Relaxed structures: HfPt2NiSi4

One point defect at a time was put into HfPt2NiSi4: Hf-on-Ni antisite; Hf vacancy; Pt vacancy (10-fold site). The perfect cell has 32 atoms. Its lattice was held, and the atoms relaxed.

HfPt2NiSi4 (Pm), relaxed in PBEsol:
{"group": "Pm", "cell": {"a": 5.426, "b": 3.717, "c": 5.836, "beta": 100.6}, "sites": [["Hf", "1b", 0.3947, 0.5, 0.5892], ["Ni", "1b", 0.9265, 0.5, 0.823], ["Pt", "1a", 0.0671, 0, 0.1837], ["Pt", "1a", 0.587, 0, 0.2865], ["Si", "1a", 0.1284, 0, 0.7554], ["Si", "1a", 0.6682, 0, 0.881], ["Si", "1b", 0.3511, 0.5, 0.0599], ["Si", "1b", 0.8771, 0.5, 0.4212]]}

A neutral Hf-on-Ni antisite in HfPt2NiSi4 (Pm), 32-atom cell, relaxed in PBEsol:
32
Lattice="0 7.4334 0 4.8584 -3.7167 -5.3142 -5.9478 0 -6.3068" pbc="T T T"
Ni -1.203 1.858 -10.644
Si -0.283 -0.034 -9.927
Si -0.283 3.751 -9.927
Si -1.512 -1.858 -8.537
Si -1.448 1.858 -8.33
Pt -2.951 0.014 -7.627
Pt -2.951 3.703 -7.627
Pt -0.273 -0.097 -7.153
Pt -0.273 3.814 -7.153
Pt 2.459 0.001 -6.978
Pt 2.459 3.715 -6.978
Si -3.961 5.575 -6.439
Si -3.822 1.858 -6.34
Si 1.284 -1.858 -5.994
Si 1.232 1.858 -5.942
Si -2.145 0.028 -5.32
Si -2.145 3.688 -5.32
Hf 4.357 -1.858 -5.038
Ni -0.745 5.575 -4.955
Ni -0.712 1.858 -4.753
Si 2.97 0.337 -4.602
Si 2.97 3.379 -4.602
Si 0.194 -0.035 -4.053
Si 0.194 3.752 -4.053
Hf -3.459 1.858 -3.733
Hf -3.504 5.575 -3.73
Hf 1.928 -1.858 -3.26
Hf 1.607 1.858 -2.889
Si -1.037 5.575 -2.637
Si -1.051 1.858 -2.501
Pt 0.311 -0.371 -1.295
Pt 0.311 4.088 -1.295

A neutral Hf vacancy in HfPt2NiSi4 (Pm), 32-atom cell, relaxed in PBEsol:
31
Lattice="0 7.4334 0 4.8584 -3.7167 -5.3142 -5.9478 0 -6.3068" pbc="T T T"
Ni -1.267 -1.858 -10.646
Si -0.386 0.154 -10.127
Si -0.386 3.562 -10.127
Si -1.654 1.858 -8.603
Si -1.421 -1.858 -8.381
Pt -2.991 -0.216 -7.484
Pt -0.285 0.232 -7.5
Pt -0.285 3.484 -7.5
Pt -2.991 3.933 -7.484
Pt 2.317 -0.178 -6.947
Pt 2.317 3.895 -6.947
Si -4.001 1.858 -6.495
Si -4.434 5.575 -6.449
Si 0.627 -1.858 -6.315
Si 1.614 1.858 -5.853
Si -1.748 0.049 -5.317
Si -1.748 3.667 -5.317
Ni -0.382 1.858 -4.771
Ni 3.99 1.858 -4.68
Si 2.954 -0.292 -4.576
Si 2.954 4.009 -4.576
Ni -0.693 5.575 -4.524
Hf -3.44 1.858 -3.91
Hf -3.289 5.575 -3.897
Si 0.527 -0.198 -3.82
Si 0.527 3.915 -3.82
Hf 1.834 1.858 -2.95
Si -0.972 1.858 -2.554
Si -1.009 5.575 -2.277
Pt 0.213 0.037 -1.277
Pt 0.213 3.679 -1.277

A neutral Hf vacancy in HfPt2NiSi4 (Pm), 32-atom cell, relaxed in r2SCAN:
31
Lattice="0 7.4063 0 4.8803 -3.7032 -5.4691 -5.8877 0 -6.4113" pbc="T T T"
Ni -1.253 -1.852 -10.837
Si -0.409 0.154 -10.307
Si -0.409 3.549 -10.307
Si -1.442 -1.852 -8.573
Si -1.618 1.852 -8.638
Pt -0.22 0.169 -7.755
Pt -0.22 3.534 -7.755
Pt -2.939 -0.242 -7.486
Pt -2.939 3.946 -7.486
Pt 2.368 -0.135 -7.14
Pt 2.368 3.838 -7.14
Si -4.054 1.852 -6.62
Si -4.549 5.555 -6.564
Si 0.68 -1.852 -6.522
Si 1.722 1.852 -5.898
Si -1.577 0.049 -5.443
Si -1.577 3.654 -5.443
Si 2.983 -0.256 -4.778
Ni -0.297 1.852 -4.812
Si 2.983 3.959 -4.778
Ni -0.584 5.555 -4.672
Ni 3.974 1.852 -4.54
Hf -3.386 1.852 -4.051
Hf -3.232 5.555 -4.106
Si 0.609 -0.22 -3.911
Si 0.609 3.923 -3.911
Hf 1.847 1.852 -3
Si -0.984 1.852 -2.63
Si -1.004 5.555 -2.441
Pt 0.245 0.04 -1.407
Pt 0.245 3.664 -1.407

A neutral Pt vacancy (10-fold site) in HfPt2NiSi4 (Pm), 32-atom cell, relaxed in PBEsol:
31
Lattice="0 7.4334 0 4.8584 -3.7167 -5.3142 -5.9478 0 -6.3068" pbc="T T T"
Ni -1.304 -1.773 -10.583
Ni -1.304 1.773 -10.583
Si -0.378 0 -9.617
Hf 1.293 -1.953 -9.068
Hf 1.293 1.953 -9.068
Si -1.518 -1.821 -8.292
Si -1.518 1.821 -8.292
Pt -2.877 3.717 -7.715
Pt -3.337 0 -7.476
Pt 2.326 0 -7.223
Pt 2.733 3.717 -7.222
Pt -0.435 0 -7.003
Pt -0.156 3.717 -6.976
Si -4.16 2.045 -6.504
Si -4.16 5.389 -6.504
Si 1.331 -1.862 -6.034
Si 1.331 1.862 -6.034
Si -4.967 0 -5.385
Si -2.156 0 -5.291
Si -2.25 3.717 -5.299
Ni -0.746 1.792 -4.856
Si 3.348 3.717 -4.863
Ni -0.746 5.642 -4.856
Si 3.133 0 -4.782
Si 0.304 3.717 -4.498
Si -0.034 0 -3.456
Hf 1.862 1.936 -3.296
Hf 1.862 5.497 -3.296
Si -0.898 2.047 -2.535
Si -0.898 5.387 -2.535
Pt 0.194 3.717 -1.074
